Relaxed structures: BaTiO3

In strained BaTiO3, one Ba atom in 7 was replaced by K, Rb or La. All runs used one cell of 35 atoms, in which the atoms and the lattice normal to the strained plane relaxed.

BaTiO3 (R3m), under -1% of biaxial strain in the (0001) plane, relaxed in PBE (VASP):
{"group": "R3m", "cell": {"a": 5.691, "c": 7.115}, "sites": [["Ba", "3a", 0, 0, 0.0022], ["O", "9b", 0.1697, 0.3394, 0.3174], ["Ti", "3a", 0, 0, 0.5166]]}

K substituting for Ba in BaTiO3 (R3m), under -1% of biaxial strain in the (0001) plane, 1 in 7, relaxed in PBE (VASP):
{"group": "R3", "cell": {"a": 15.057, "c": 7.084}, "sites": [["Ba", "9b", 0.0471, 0.8094, 0.6686], ["Ba", "9b", 0.1428, 0.4291, 0.9999], ["K", "3a", 0, 0, 0.0031], ["O", "9b", 0.0016, 0.5022, 0.9835], ["O", "9b", 0.0211, 0.4046, 0.3166], ["O", "9b", 0.0245, 0.9027, 0.3224], ["O", "9b", 0.0699, 0.2151, 0.9856], ["O", "9b", 0.0721, 0.7123, 0.9826], ["O", "9b", 0.1179, 0.0235, 0.6506], ["O", "9b", 0.1912, 0.7402, 0.6523], ["Ti", "3a", 0, 0, 0.5178], ["Ti", "9b", 0.0471, 0.8116, 0.181], ["Ti", "9b", 0.145, 0.4311, 0.5159]]}

Rb substituting for Ba in BaTiO3 (R3m), under -1% of biaxial strain in the (0001) plane, 1 in 7, relaxed in PBE (VASP):
{"group": "R3", "cell": {"a": 15.057, "c": 7.109}, "sites": [["Ba", "9b", 0.0471, 0.8098, 0.6696], ["Ba", "9b", 0.1431, 0.4294, 0.9996], ["O", "9b", 0.0013, 0.5021, 0.9833], ["O", "9b", 0.0218, 0.4044, 0.3154], ["O", "9b", 0.0246, 0.9017, 0.3236], ["O", "9b", 0.0702, 0.2168, 0.985], ["O", "9b", 0.0715, 0.712, 0.9837], ["O", "9b", 0.118, 0.0235, 0.6492], ["O", "9b", 0.1904, 0.7414, 0.6522], ["Rb", "3a", 0, 0, 0.0007], ["Ti", "3a", 0, 0, 0.5178], ["Ti", "9b", 0.0472, 0.8108, 0.1822], ["Ti", "9b", 0.1441, 0.43, 0.516]]}

La substituting for Ba in BaTiO3 (R3m), under -1% of biaxial strain in the (0001) plane, 1 in 7, relaxed in PBE (VASP):
{"group": "R3", "cell": {"a": 15.057, "c": 6.981}, "sites": [["Ba", "9b", 0.0475, 0.8092, 0.662], ["Ba", "9b", 0.1422, 0.4281, 0.9985], ["La", "3a", 0, 0, 0.0139], ["O", "9b", 0.0016, 0.5015, 0.9911], ["O", "9b", 0.0214, 0.4051, 0.328], ["O", "9b", 0.023, 0.9072, 0.3142], ["O", "9b", 0.0683, 0.2071, 0.9911], ["O", "9b", 0.0728, 0.7149, 0.9879], ["O", "9b", 0.1163, 0.0232, 0.6607], ["O", "9b", 0.1952, 0.7362, 0.6563], ["Ti", "3a", 0, 0, 0.5062], ["Ti", "9b", 0.0477, 0.8096, 0.1664], ["Ti", "9b", 0.1434, 0.4292, 0.5031]]}
